Relaxed structures: MgSn2ZnO4

Hydrostatic pressure was applied to MgSn2ZnO4. The atoms and the lattice relaxed at each pressure.

MgSn2ZnO4 (P4/nmm), at 1 GPa, relaxed in PBE+D3(BJ):
{"group": "P4/nmm", "origin": 2, "cell": {"a": 3.866, "c": 15.324}, "sites": [["Mg", "2c", 0.25, 0.25, 0.4356], ["O", "4f", 0.25, 0.75, 0.1003], ["O", "4f", 0.25, 0.75, 0.4034], ["Sn", "2c", 0.25, 0.25, 0.1747], ["Sn", "2c", 0.25, 0.25, 0.6716], ["Zn", "2c", 0.25, 0.25, 0.9364]]}

MgSn2ZnO4 (P4/nmm), at 2 GPa, relaxed in PBE+D3(BJ):
{"group": "P4/nmm", "origin": 2, "cell": {"a": 3.853, "c": 15.102}, "sites": [["Mg", "2c", 0.25, 0.25, 0.4368], ["O", "4f", 0.25, 0.75, 0.1], ["O", "4f", 0.25, 0.75, 0.4034], ["Sn", "2c", 0.25, 0.25, 0.1757], ["Sn", "2c", 0.25, 0.25, 0.6728], ["Zn", "2c", 0.25, 0.25, 0.9381]]}

MgSn2ZnO4 (P4/nmm), at 3 GPa, relaxed in PBE+D3(BJ):
{"group": "P4/nmm", "origin": 2, "cell": {"a": 3.841, "c": 14.915}, "sites": [["Mg", "2c", 0.25, 0.25, 0.438], ["O", "4f", 0.25, 0.75, 0.0998], ["O", "4f", 0.25, 0.75, 0.4035], ["Sn", "2c", 0.25, 0.25, 0.1765], ["Sn", "2c", 0.25, 0.25, 0.6738], ["Zn", "2c", 0.25, 0.25, 0.9396]]}

MgSn2ZnO4 (P4/nmm), at 4 GPa, relaxed in PBE+D3(BJ):
{"group": "P4/nmm", "origin": 2, "cell": {"a": 3.83, "c": 14.757}, "sites": [["Mg", "2c", 0.25, 0.25, 0.4391], ["O", "4f", 0.25, 0.75, 0.0997], ["O", "4f", 0.25, 0.75, 0.4036], ["Sn", "2c", 0.25, 0.25, 0.1773], ["Sn", "2c", 0.25, 0.25, 0.6747], ["Zn", "2c", 0.25, 0.25, 0.9409]]}
